Relaxed structures: Ti8C5

In Ti8C5, one C atom in 10 (site 2 of 3) was replaced by Cl or Br. All runs used one cell of 26 atoms, in which the atoms and the lattice relaxed.

Ti8C5 (R-3m), relaxed in MS-PBEl (VASP):
{"group": "R-3m", "cell": {"a": 6.141, "c": 14.882}, "sites": [["C", "3a", 0, 0, 0], ["C", "3b", 0, 0, 0.5], ["C", "9d", 0, 0.5, 0.5], ["Ti", "6c", 0, 0, 0.2447], ["Ti", "18h", 0.0089, 0.5045, 0.7542]]}

Ti8C5 (R-3m), relaxed in r2SCAN+SOC (our DFT code):
{"group": "R-3m", "cell": {"a": 6.121, "c": 14.852}, "sites": [["C", "3a", 0, 0, 0], ["C", "3b", 0, 0, 0.5], ["C", "9d", 0, 0.5, 0.5], ["Ti", "6c", 0, 0, 0.2441], ["Ti", "18h", 0.0093, 0.5046, 0.7544]]}

Cl substituting for C (site 2 of 3) in Ti8C5 (R-3m), 1 in 10, relaxed in r2SCAN (our DFT code):
{"group": "R-3m", "cell": {"a": 6.204, "c": 29.964}, "sites": [["C", "3a", 0, 0, 0], ["C", "6c", 0, 0, 0.252], ["C", "9d", 0, 0.5, 0.5], ["C", "9e", 0, 0.5, 0], ["Cl", "3b", 0, 0, 0.5], ["Ti", "6c", 0, 0, 0.1282], ["Ti", "6c", 0, 0, 0.3718], ["Ti", "18h", 0.0101, 0.505, 0.3717], ["Ti", "18h", 0.032, 0.516, 0.8752]]}

Cl substituting for C (site 2 of 3) in Ti8C5 (R-3m), 1 in 10, relaxed in PBEsol (our DFT code):
{"group": "R-3m", "cell": {"a": 6.154, "c": 29.698}, "sites": [["C", "3b", 0, 0, 0.5], ["C", "6c", 0, 0, 0.2479], ["C", "9d", 0, 0.5, 0.5], ["C", "9e", 0, 0.5, 0], ["Cl", "3a", 0, 0, 0], ["Ti", "6c", 0, 0, 0.1279], ["Ti", "6c", 0, 0, 0.3722], ["Ti", "18h", 0.0097, 0.5048, 0.8719], ["Ti", "18h", 0.0307, 0.5153, 0.3751]]}

Cl substituting for C (site 2 of 3) in Ti8C5 (R-3m), 1 in 10, relaxed in MS-PBEl (VASP):
{"group": "R-3m", "cell": {"a": 6.224, "c": 30.014}, "sites": [["C", "3b", 0, 0, 0.5], ["C", "6c", 0, 0, 0.2478], ["C", "9d", 0, 0.5, 0.5], ["C", "9e", 0, 0.5, 0], ["Cl", "3a", 0, 0, 0], ["Ti", "6c", 0, 0, 0.128], ["Ti", "6c", 0, 0, 0.3721], ["Ti", "18h", 0.0092, 0.5046, 0.8719], ["Ti", "18h", 0.0315, 0.5158, 0.3753]]}

Cl substituting for C (site 2 of 3) in Ti8C5 (R-3m), 1 in 10, relaxed in r2SCAN+SOC (our DFT code):
{"group": "R-3m", "cell": {"a": 6.203, "c": 29.969}, "sites": [["C", "3b", 0, 0, 0.5], ["C", "6c", 0, 0, 0.2479], ["C", "9d", 0, 0.5, 0.5], ["C", "9e", 0, 0.5, 0], ["Cl", "3a", 0, 0, 0], ["Ti", "6c", 0, 0, 0.1282], ["Ti", "6c", 0, 0, 0.3718], ["Ti", "18h", 0.0101, 0.505, 0.8717], ["Ti", "18h", 0.032, 0.516, 0.3752]]}

Cl substituting for C (site 2 of 3) in Ti8C5 (R-3m), 1 in 10, relaxed in HSE06 (our DFT code):
{"group": "R-3m", "cell": {"a": 6.168, "c": 29.812}, "sites": [["C", "3a", 0, 0, 0], ["C", "6c", 0, 0, 0.2521], ["C", "9d", 0, 0.5, 0.5], ["C", "9e", 0, 0.5, 0], ["Cl", "3b", 0, 0, 0.5], ["Ti", "6c", 0, 0, 0.1287], ["Ti", "6c", 0, 0, 0.3716], ["Ti", "18h", 0.0107, 0.5054, 0.3717], ["Ti", "18h", 0.0325, 0.5162, 0.8751]]}

Br substituting for C (site 2 of 3) in Ti8C5 (R-3m), 1 in 10, relaxed in r2SCAN (our DFT code):
{"group": "R-3m", "cell": {"a": 6.257, "c": 30.079}, "sites": [["Br", "3b", 0, 0, 0.5], ["C", "3a", 0, 0, 0], ["C", "6c", 0, 0, 0.2532], ["C", "9d", 0, 0.5, 0.5], ["C", "9e", 0, 0.5, 0], ["Ti", "6c", 0, 0, 0.1288], ["Ti", "6c", 0, 0, 0.3715], ["Ti", "18h", 0.0107, 0.5053, 0.3713], ["Ti", "18h", 0.0395, 0.5197, 0.8762]]}

Br substituting for C (site 2 of 3) in Ti8C5 (R-3m), 1 in 10, relaxed in PBEsol (our DFT code):
{"group": "R-3m", "cell": {"a": 6.208, "c": 29.816}, "sites": [["Br", "3b", 0, 0, 0.5], ["C", "3a", 0, 0, 0], ["C", "6c", 0, 0, 0.2533], ["C", "9d", 0, 0.5, 0.5], ["C", "9e", 0, 0.5, 0], ["Ti", "6c", 0, 0, 0.1284], ["Ti", "6c", 0, 0, 0.3718], ["Ti", "18h", 0.0102, 0.5051, 0.3714], ["Ti", "18h", 0.0386, 0.5193, 0.8761]]}

Br substituting for C (site 2 of 3) in Ti8C5 (R-3m), 1 in 10, relaxed in MS-PBEl (VASP):
{"group": "R-3m", "cell": {"a": 6.276, "c": 30.128}, "sites": [["Br", "3b", 0, 0, 0.5], ["C", "3a", 0, 0, 0], ["C", "6c", 0, 0, 0.2533], ["C", "9d", 0, 0.5, 0.5], ["C", "9e", 0, 0.5, 0], ["Ti", "6c", 0, 0, 0.1283], ["Ti", "6c", 0, 0, 0.3718], ["Ti", "18h", 0.0097, 0.5048, 0.3715], ["Ti", "18h", 0.0388, 0.5194, 0.8762]]}

Br substituting for C (site 2 of 3) in Ti8C5 (R-3m), 1 in 10, relaxed in r2SCAN+SOC (our DFT code):
{"group": "R-3m", "cell": {"a": 6.255, "c": 30.091}, "sites": [["Br", "3a", 0, 0, 0], ["C", "3b", 0, 0, 0.5], ["C", "6c", 0, 0, 0.2468], ["C", "9d", 0, 0.5, 0.5], ["C", "9e", 0, 0.5, 0], ["Ti", "6c", 0, 0, 0.1285], ["Ti", "6c", 0, 0, 0.3712], ["Ti", "18h", 0.0106, 0.5053, 0.8713], ["Ti", "18h", 0.0395, 0.5198, 0.3762]]}

Br substituting for C (site 2 of 3) in Ti8C5 (R-3m), 1 in 10, relaxed in HSE06 (our DFT code):
{"group": "R-3m", "cell": {"a": 6.219, "c": 29.916}, "sites": [["Br", "3a", 0, 0, 0], ["C", "3b", 0, 0, 0.5], ["C", "6c", 0, 0, 0.2469], ["C", "9d", 0, 0.5, 0.5], ["C", "9e", 0, 0.5, 0], ["Ti", "6c", 0, 0, 0.1286], ["Ti", "6c", 0, 0, 0.3708], ["Ti", "18h", 0.0112, 0.5056, 0.8713], ["Ti", "18h", 0.0397, 0.5199, 0.3761]]}
